Relaxed structures: Hg2SSe

Films of Hg2SSe with (11-20) faces were cut to different thicknesses. Each has the bulk's composition, and bare surfaces. Indices refer to the conventional cell of the ordered crystal (P3m1). The in-plane lattice was held at the bulk's, and all atoms relaxed.

Hg2SSe (P3m1), relaxed in PBEsol:
{"group": "P3m1", "cell": {"a": 4.242, "c": 13.892}, "sites": [["Hg", "1a", 0, 0, 0.2392], ["Hg", "1b", "1/3", "2/3", 0.0003], ["Hg", "1b", "1/3", "2/3", 0.4993], ["Hg", "1c", "2/3", "1/3", 0.7607], ["S", "1a", 0, 0, 0.0562], ["S", "1b", "1/3", "2/3", 0.8163], ["Se", "1b", "1/3", "2/3", 0.3093], ["Se", "1c", "2/3", "1/3", 0.5687]]}

The (11-20) surface of Hg2SSe (P3m1), 4.2 Å film, relaxed in r2SCAN:
16
Lattice="14.0174 0 0 0 7.4107 0 0 0 15.1213" pbc="T T F"
Se 9.516 1.198 6.205
Se 5.966 6.468 6.211
S 2.469 1.314 6.394
S 13.012 3.356 6.422
Hg 3.593 6.61 7.228
Hg 0.171 1.244 7.302
Hg 7.151 1.216 7.273
Hg 10.688 3.297 7.298
Hg 0.171 4.95 7.819
Hg 7.151 4.921 7.849
Hg 10.688 7.002 7.823
Hg 3.593 2.905 7.893
S 2.469 5.019 8.727
S 13.012 7.061 8.699
Se 5.966 2.763 8.911
Se 9.516 4.903 8.916

The (11-20) surface of Hg2SSe (P3m1), 4.2 Å film, relaxed in PBEsol:
16
Lattice="13.8938 0 0 0 7.3459 0 0 0 15.1213" pbc="T T F"
Se 9.44 1.18 6.212
Se 5.919 6.382 6.214
S 2.454 1.286 6.399
S 12.909 3.374 6.422
Hg 3.554 6.543 7.225
Hg 7.079 1.164 7.264
Hg 0.154 1.298 7.282
Hg 10.593 3.26 7.281
Hg 0.154 4.971 7.839
Hg 10.593 6.933 7.84
Hg 3.554 2.87 7.896
Hg 7.079 4.837 7.857
S 2.454 4.959 8.723
S 12.909 7.047 8.7
Se 5.919 2.709 8.907
Se 9.44 4.853 8.909

The (11-20) surface of Hg2SSe (P3m1), 6.4 Å film, relaxed in r2SCAN:
24
Lattice="14.0174 0 0 0 7.4107 0 0 0 17.2427" pbc="T T F"
Se 9.733 0.946 6.233
Se 5.934 5.939 6.276
S 2.623 1.409 6.405
S 13.017 3.885 6.461
Hg 7.24 0.708 6.839
Hg 0.267 1.837 6.893
Hg 10.653 3.228 6.936
Hg 3.514 6.598 6.974
Hg 10.603 0.028 8.621
S 13.19 0.168 8.621
Se 6.113 2.347 8.621
Hg 3.425 2.511 8.621
Se 9.507 4.924 8.621
S 2.439 4.955 8.621
Hg 6.722 4.997 8.621
Hg 13.751 5.08 8.621
Hg 0.267 1.837 10.349
Hg 10.653 3.228 10.306
Hg 3.514 6.598 10.269
Hg 7.24 0.708 10.404
S 2.623 1.409 10.838
S 13.017 3.885 10.782
Se 9.733 0.946 11.01
Se 5.934 5.939 10.966

The (11-20) surface of Hg2SSe (P3m1), 6.4 Å film, relaxed in PBEsol:
24
Lattice="13.8938 0 0 0 7.3459 0 0 0 17.2427" pbc="T T F"
Se 9.634 0.949 6.25
Se 5.9 5.912 6.291
S 2.584 1.4 6.416
S 12.932 3.825 6.467
Hg 7.156 0.753 6.878
Hg 0.228 1.742 6.948
Hg 10.586 3.207 6.95
Hg 3.498 6.554 6.988
Hg 10.471 0.05 8.621
S 13.048 0.104 8.621
Se 6.032 2.382 8.621
Hg 3.356 2.474 8.621
S 2.433 4.92 8.621
Se 9.437 4.887 8.621
Hg 6.706 4.993 8.621
Hg 13.684 4.965 8.621
Hg 0.228 1.742 10.295
Hg 10.586 3.207 10.293
Hg 3.498 6.554 10.255
Hg 7.156 0.753 10.364
S 2.584 1.4 10.826
S 12.932 3.825 10.776
Se 9.634 0.949 10.993
Se 5.9 5.912 10.951

The (11-20) surface of Hg2SSe (P3m1), 8.5 Å film, relaxed in r2SCAN:
32
Lattice="14.0174 0 0 0 7.4107 0 0 0 19.364" pbc="T T F"
Se 9.568 1.153 6.138
Se 5.941 6.356 6.162
S 2.51 1.305 6.409
S 13.084 3.473 6.426
Hg 7.167 1.085 7.146
Hg 10.721 3.252 7.194
Hg 3.588 6.597 7.245
Hg 0.204 1.373 7.295
Hg 7.068 4.94 7.974
Hg 10.641 7.158 8.019
Hg 0.027 4.988 8.09
Hg 3.488 2.776 8.15
Se 6.029 2.644 8.844
Se 9.562 4.88 8.831
S 2.478 5.02 8.802
S 13.054 7.226 8.798
Se 9.562 1.175 10.533
Se 6.029 6.349 10.52
S 2.478 1.315 10.562
S 13.054 3.52 10.566
Hg 3.488 6.482 11.214
Hg 0.027 1.283 11.274
Hg 10.641 3.452 11.345
Hg 7.068 1.235 11.39
Hg 3.588 2.892 12.119
Hg 0.204 5.079 12.069
Hg 7.167 4.79 12.218
Hg 10.721 6.957 12.17
S 13.084 7.178 12.938
S 2.51 5.01 12.955
Se 5.941 2.65 13.202
Se 9.568 4.858 13.226

The (11-20) surface of Hg2SSe (P3m1), 8.5 Å film, relaxed in PBEsol:
32
Lattice="13.8938 0 0 0 7.3459 0 0 0 19.364" pbc="T T F"
Se 9.508 1.122 6.167
Se 5.894 6.217 6.197
S 2.51 1.298 6.436
S 12.975 3.532 6.462
Hg 7.105 1.003 7.114
Hg 10.62 3.226 7.172
Hg 3.541 6.529 7.229
Hg 0.199 1.446 7.255
Hg 6.963 4.894 8.112
Hg 13.886 4.961 8.235
Hg 10.525 7.181 8.167
Hg 3.428 2.663 8.295
Se 5.999 2.543 8.845
Se 9.498 4.844 8.832
S 2.474 4.959 8.807
S 12.972 7.246 8.805
Se 9.498 1.171 10.532
Se 5.999 6.216 10.519
S 2.474 1.286 10.557
S 12.972 3.573 10.559
Hg 13.886 1.288 11.129
Hg 3.428 6.336 11.069
Hg 10.525 3.508 11.197
Hg 6.963 1.221 11.252
Hg 3.541 2.856 12.135
Hg 0.199 5.119 12.109
Hg 7.105 4.676 12.25
Hg 10.62 6.899 12.192
S 2.51 4.971 12.928
S 12.975 7.205 12.902
Se 5.894 2.544 13.167
Se 9.508 4.795 13.197

The (11-20) surface of Hg2SSe (P3m1), 10.6 Å film, relaxed in r2SCAN:
40
Lattice="14.0174 0 0 0 7.4107 0 0 0 21.4854" pbc="T T F"
Se 9.695 1.033 6.135
Se 5.961 6.072 6.204
S 2.637 1.337 6.43
S 13.103 3.76 6.475
Hg 7.222 0.841 6.871
Hg 0.284 1.676 7.028
Hg 10.719 3.227 6.975
Hg 3.564 6.559 7.106
Hg 10.605 0.025 8.417
Hg 6.875 5.02 8.422
S 13.174 0.031 8.635
Hg 3.416 2.481 8.582
Se 6.092 2.455 8.6
Se 9.579 4.947 8.583
Hg 13.897 4.964 8.552
S 2.499 4.929 8.686
Se 9.723 1.14 10.743
Hg 7.064 1.167 10.743
S 2.524 1.306 10.743
Hg 13.929 1.331 10.743
Hg 10.521 3.69 10.743
S 13.12 3.766 10.743
Se 6.024 6.117 10.743
Hg 3.323 6.28 10.743
S 2.499 4.929 12.8
S 13.174 0.031 12.85
Hg 3.416 2.481 12.904
Se 6.092 2.455 12.886
Se 9.579 4.947 12.903
Hg 13.897 4.964 12.933
Hg 10.605 0.025 13.068
Hg 6.875 5.02 13.064
Hg 3.564 6.559 14.379
Hg 0.284 1.676 14.457
Hg 10.719 3.227 14.51
Hg 7.222 0.841 14.614
S 13.103 3.76 15.01
S 2.637 1.337 15.055
Se 5.961 6.072 15.281
Se 9.695 1.033 15.35

The (11-20) surface of Hg2SSe (P3m1), 10.6 Å film, relaxed in PBEsol:
40
Lattice="13.8938 0 0 0 7.3459 0 0 0 21.4854" pbc="T T F"
Se 9.601 1.026 6.17
Se 5.909 6.023 6.237
S 2.601 1.328 6.463
S 13.001 3.72 6.507
Hg 7.145 0.847 6.913
Hg 10.637 3.2 7.003
Hg 0.265 1.636 7.083
Hg 3.534 6.504 7.136
Hg 10.5 0.037 8.44
Hg 6.838 4.986 8.439
Hg 3.369 2.456 8.597
Se 6.027 2.454 8.62
Se 9.505 4.907 8.604
Hg 13.79 4.906 8.574
S 13.047 0.013 8.666
S 2.48 4.888 8.708
Se 9.626 1.135 10.743
Hg 6.984 1.172 10.743
S 2.506 1.293 10.743
Hg 13.817 1.307 10.743
Hg 10.446 3.652 10.743
S 13.013 3.725 10.743
Se 5.984 6.067 10.743
Hg 3.313 6.223 10.743
S 13.047 0.013 12.82
S 2.48 4.888 12.777
Hg 3.369 2.456 12.888
Se 6.027 2.454 12.866
Se 9.505 4.907 12.881
Hg 13.79 4.906 12.911
Hg 10.5 0.037 13.045
Hg 6.838 4.986 13.047
Hg 3.534 6.504 14.349
Hg 0.265 1.636 14.403
Hg 10.637 3.2 14.482
Hg 7.145 0.847 14.572
S 2.601 1.328 15.022
S 13.001 3.72 14.979
Se 5.909 6.023 15.249
Se 9.601 1.026 15.315
